Crystal record: Ti2NbVS8 (Pmmm)

This crystal was modelled from Ti2NbVO8 (Pmmm; itself made from TiO2 by substitution) by replacing O by S.

PBEsol: plane-wave DFT (Quantum ESPRESSO), gave the structure

Computing times, on virtual CPUs of a shared server
Method | k-points | One run
PBEsol (Quantum ESPRESSO) | 9×4×4 | 4.2 min on 16 CPUs
One run is the wall time to compute the 12-atom cell from scratch, at fixed geometry with those k-points, plus any analysis of its bands, orbitals and charges, which differs between methods.

The density of states is a broadened average over interpolated bands, and can be 20% or more from the value at the Fermi level itself. The formation energy's elemental references include the S8 molecule. The spins were started parallel, and another order may lie lower.

Method | Formation energy (eV/atom) | Spin moment per atom (μB) | Volume per atom (Å³) | Density of states within 0.4 eV of E_F (states/eV per atom)
PBEsol | −1.063 | 0.03 | 18.66 | 0.50

It has no band gap in PBEsol, and the states at the Fermi level are mainly V d, Ti d and S p. Local-orbital PBEsol in the program CP2K has no result, as it failed a test of convergence.

The crystal is orthorhombic (Pmmm). Its primitive cell in POSCAR format:
Ti2NbVS8
1.0
0 0 -3.2694
0 8.3126 0
8.2373 0 0
S Ti V Nb
8 2 1 1
Direct
0.5 0 0.2987
0 0.3045 0.5
0 0.6955 0.5
0.5 0 0.7013
0.5 0.5 0.7942
0 0.7916 0
0 0.2084 0
0.5 0.5 0.2058
0 0 0.5
0 0.5 0
0.5 0.5 0.5
0.5 0 0